Crystal record: Cs5KSb2 (P-6m2)

Cs5KSb2 was built from Cs5KBi2 (P-6m2) by replacing Bi by Sb.

Method
VASP relaxed the cell in r2SCAN, with PBE PAW potentials (K_sv, Sb, Cs_sv), a 450 eV cutoff, Gaussian smearing of 0.1 eV. That geometry also served for the hybrid HSE06 (VASP). A copy was also relaxed with PBEsol (VASP) and the machine-learned potential SevenNet-0.

Computing times, on virtual CPUs of a shared Intel Xeon server
Method | k-points | One run
r2SCAN (VASP) | 6×6×3 | not given
r2SCAN (GPAW) | 6×6×3 | 8.3 min on 8 CPUs
PBEsol (VASP) | 6×6×3 | not given
LAK (VASP) | 6×6×3 | not given
HSE06 (VASP) | 4×4×2 | not given
SevenNet-0 | n/a | under 1 s on 1 CPU
One run is the wall time to compute the 8-atom cell from scratch, at fixed geometry with those k-points, plus any analysis of its bands, orbitals and charges, which differs between methods.

Spin-orbit coupling is left out of the properties listed below, though the crystal holds Sb.

Structure
The crystal is hexagonal (P-6m2). Its primitive cell in POSCAR format:
Cs5KSb2
1.0
6.4686 0 0
-3.2343 5.602 0
0 0 11.8808
K Cs Sb
1 5 2
Direct
0 0 0.5
0 0 0
0.3333 0.6667 0.3337
0.3333 0.6667 0.6663
0.6667 0.3333 0.1651
0.6667 0.3333 0.8349
0.3333 0.6667 0
0.6667 0.3333 0.5

Stability
At 0 K, SevenNet-0 finds a vibration that is very soft or unstable.

Properties
Property | Method and value
Band gap (eV) | r2SCAN gives 0.30, HSE06 gives 0.51, PBEsol gives 0.05
Formation energy (eV/atom) | r2SCAN gives −0.532, PBEsol gives −0.400, SevenNet-0 gives −0.417
Volume per atom (Å³) | r2SCAN gives 53.82, PBEsol gives 50.91, SevenNet-0 gives 54.50
Bulk modulus (GPa) | SevenNet-0 gives 10
Harmonic-mean electron mass (m_e) | r2SCAN gives 0.200

In r2SCAN the gap is indirect; the valence edge is mainly Sb p; the conduction edge is mainly Sb s and Cs s.